Hexagonal Hf2Ti2Mn5Ni3 from first principles

The starting structure is that of HfMn2 (P63/mmc), with the Mn on one of its sites replaced by Ni, and the Hf on one of its sites replaced by Ti.

Method
VASP relaxed the atoms and the lattice in PBE, with PBE PAW potentials (Ti_pv, Mn_pv, Ni_pv, Hf_pv), a 520 eV cutoff, Gaussian smearing of 0.1 eV and 6×6×2 k-points along the computed cell's own vectors. The spins are collinear and spin–orbit coupling is left out, so no moment has an orbital part. An atom's moment is the part within a sphere round it, so the atoms' moments needn't add up to the cell's. In a test, such moments on V to Ni lay typically 0.2 to 0.4 μB from measured ordered moments. In a test, a search of spin orders like the one below ended with antiparallel spins for three in four known antiferromagnets, and with parallel ones for seven in eight ferromagnets.

Computing times, on virtual CPUs of a shared server
Method | k-points | Work | Runs | Total CPU time
PBE (VASP) | 6×6×2 | 1 cell of 24 atoms, relaxed | 4 | 9.5 h
A total includes any relaxation, mostly from another method's geometry, and further runs for band edges, spin states, other properties or references, whose cells and meshes can differ.

The PBE formation energy is against the pure elements, each relaxed by the same method, and has no fitted corrections. In a test on known compounds, such values lay typically 0.05 eV per atom from measured enthalpies, and over 0.18 in one case of ten. It doesn't show whether the crystal is stable against other compounds.

Results
Net spin moment of the 24-atom cell: PBE gives 4.12 μB
Formation energy: PBE gives −0.301 eV/atom
Volume: PBE gives 13.34 Å³ per atom

In PBE the state given has antiparallel spins that don't cancel, and no gap or one of under 0.1 eV. Its spins started with sizes of 4 μB on Mn and 1.5 μB on Ni. The crystal was first relaxed from a start with parallel spins, and two other patterns of signs were then tried at that geometry. The first state is the one given. The nearest other had antiparallel spins that cancel, and lay 11 meV per atom of Mn above it. An order that wasn't tried may lie lower. The relaxation kept the symmetry of the atoms and their starting spins. Any distortions of under 0.02 Å were then averaged out.

Structure
The crystal is hexagonal, P63/mmc (No. 194), with a = 4.844 Å, c = 15.754 Å. These and the sites are of the conventional cell, and the computed one has 24 atoms.

Element | Site | Position | Spin moment in PBE (μB)
Ti | 4e | 0, 0, 0.0935 | −0.22
Mn | 4f | 1/3, 2/3, 0.1277 | 1.47
Mn | 6h | 0.1596, 0.3191, 1/4 | −0.19
Ni | 6g | 0, 1/2, 0 | 0.14
Hf | 4f | 2/3, 1/3, 0.1524 | −0.07